Relaxed structures: ScRh

In ScRh, a fraction x of the Rh atoms was replaced by Ru. Every composition used one cell of 6 atoms with 3 of these sites, and the atoms and the lattice relaxed.

ScRh (Pm-3m), relaxed in PBEsol (VASP):
{"group": "Pm-3m", "cell": {"a": 3.187}, "sites": [["Rh", "1a", 0, 0, 0], ["Sc", "1b", 0.5, 0.5, 0.5]]}

Sc3RuRh2 (P-3m1), relaxed in LDA (GPAW):
{"group": "P-3m1", "cell": {"a": 4.449, "c": 5.449}, "sites": [["Rh", "2d", "1/3", "2/3", 0.3339], ["Ru", "1a", 0, 0, 0], ["Sc", "1b", 0, 0, 0.5], ["Sc", "2d", "1/3", "2/3", 0.8365]]}

Sc3Ru2Rh (P-3m1), relaxed in LDA (GPAW):
{"group": "P-3m1", "cell": {"a": 4.438, "c": 5.436}, "sites": [["Rh", "1b", 0, 0, 0.5], ["Ru", "2d", "1/3", "2/3", 0.8319], ["Sc", "1a", 0, 0, 0], ["Sc", "2d", "1/3", "2/3", 0.3298]]}

ScRu (started in Pm-3m), relaxed in LDA (GPAW):
{"group": "R-3m", "cell": {"a": 4.429, "c": 5.428}, "sites": [["Ru", "3a", 0, 0, 0], ["Sc", "3b", 0, 0, 0.5]]}
